Relaxed structures: TiTaNbC3

Biaxial strain was applied to TiTaNbC3 in the (10-10) plane. Positive strain is tensile. The atoms and the rest of the lattice relaxed, so that the only stress is the imposed one.

TiTaNbC3 (P3m1), +0.75% biaxial strain in the (10-10) plane, relaxed in LDA:
{"group": "Cm", "cell": {"a": 5.337, "b": 3.119, "c": 7.608, "beta": 90.11}, "sites": [["C", "2a", 0, 0, 0.5021], ["C", "2a", 0.167, 0.5, 0.1603], ["C", "2a", 0.333, 0, 0.837], ["Nb", "2a", 0.3334, 0, 0.3291], ["Ta", "2a", 0.1665, 0.5, 0.6705], ["Ti", "2a", 0.0001, 0, 0.001]]}

TiTaNbC3 (P3m1), +1.5% biaxial strain in the (10-10) plane, relaxed in LDA:
{"group": "Cm", "cell": {"a": 5.313, "b": 3.142, "c": 7.665, "beta": 90.22}, "sites": [["C", "2a", 0.1674, 0.5, 0.1633], ["C", "2a", 0.3327, 0, 0.8394], ["C", "2a", 0.5, 0.5, 0.4979], ["Nb", "2a", 0.1665, 0.5, 0.6707], ["Ta", "2a", 0.3336, 0, 0.3296], ["Ti", "2a", 0.4999, 0.5, 0.9991]]}

TiTaNbC3 (P3m1), +2.25% biaxial strain in the (10-10) plane, relaxed in LDA:
{"group": "Cm", "cell": {"a": 5.29, "b": 3.165, "c": 7.721, "beta": 90.31}, "sites": [["C", "2a", 0.1677, 0.5, 0.1636], ["C", "2a", 0.3323, 0, 0.8392], ["C", "2a", 0.5, 0.5, 0.4978], ["Nb", "2a", 0.1664, 0.5, 0.6706], ["Ta", "2a", 0.3337, 0, 0.3298], ["Ti", "2a", 0.4998, 0.5, 0.9991]]}

TiTaNbC3 (P3m1), +2.25% biaxial strain in the (10-10) plane, other dimensions held, relaxed in LDA:
{"group": "Cm", "cell": {"a": 5.362, "b": 3.165, "c": 7.721, "beta": 90.0}, "sites": [["C", "2a", 0.1676, 0.5, 0.1642], ["C", "2a", 0.3325, 0, 0.8388], ["C", "2a", 0.5, 0.5, 0.4977], ["Nb", "2a", 0.1663, 0.5, 0.6705], ["Ta", "2a", 0.3337, 0, 0.3299], ["Ti", "2a", 0.4999, 0.5, 0.9989]]}
